Hexagonal Hf2Fe3Ge from first principles

The starting structure is that of Zr2Fe3Ge (P63/mmc), with Zr replaced by Hf.

VASP relaxed the atoms and the lattice in PBE, with PBE PAW potentials (Fe_pv, Ge_d, Hf_pv), a 520 eV cutoff, Gaussian smearing of 0.1 eV and 6×6×3 k-points along the computed cell's own vectors. The spins are collinear and spin–orbit coupling is left out, so no moment has an orbital part. An atom's moment is the part within a sphere round it, so the atoms' moments needn't add up to the cell's. In a test, such moments on V to Ni lay typically 0.2 to 0.4 μB from measured ordered moments. In a test, a search of spin orders like the one below ended with antiparallel spins for three in four known antiferromagnets, and with parallel ones for seven in eight ferromagnets.

Computing times, on virtual CPUs of a shared server
Method | k-points | Work | Runs | Total CPU time
PBE (VASP) | 6×6×3 | 1 cell of 12 atoms, relaxed | 6 | 3.1 h
A total includes any relaxation, mostly from another method's geometry, and further runs for band edges, spin states, other properties or references, whose cells and meshes can differ.

The PBE formation energy is against the pure elements, each relaxed by the same method, and has no fitted corrections. In a test on known compounds, such values lay typically 0.05 eV per atom from measured enthalpies, and over 0.18 in one case of ten. It doesn't show whether the crystal is stable against other compounds.

The crystal is hexagonal, P63/mmc (No. 194), with a = 4.986 Å, c = 8.088 Å. These and the sites are of the conventional cell, and the computed one has 12 atoms.

Element | Site | Position | Spin moment in PBE (μB)
Fe | 6h | 0.3464, 0.1732, 1/4 | 1.66
Ge | 2a | 0, 0, 0 | −0.03
Hf | 4f | 1/3, 2/3, 0.0660 | −0.35

Property | Method and value
Net spin moment of the 12-atom cell | PBE gives 8.03 μB
Formation energy | PBE gives −0.480 eV/atom
Volume | PBE gives 14.51 Å³ per atom

In PBE the state given has antiparallel spins that don't cancel, and no gap or one of under 0.1 eV. Its spins started with sizes of 3 μB on Fe. The crystal was first relaxed from a start with parallel spins, and two other patterns of signs were then tried at that geometry. The first state is the one given. The nearest other had antiparallel spins that cancel, and lay 7 meV per atom of Fe above it. So small a difference leaves the true order open. The relaxation kept the symmetry of the atoms and their starting spins. Any distortions of under 0.02 Å were then averaged out.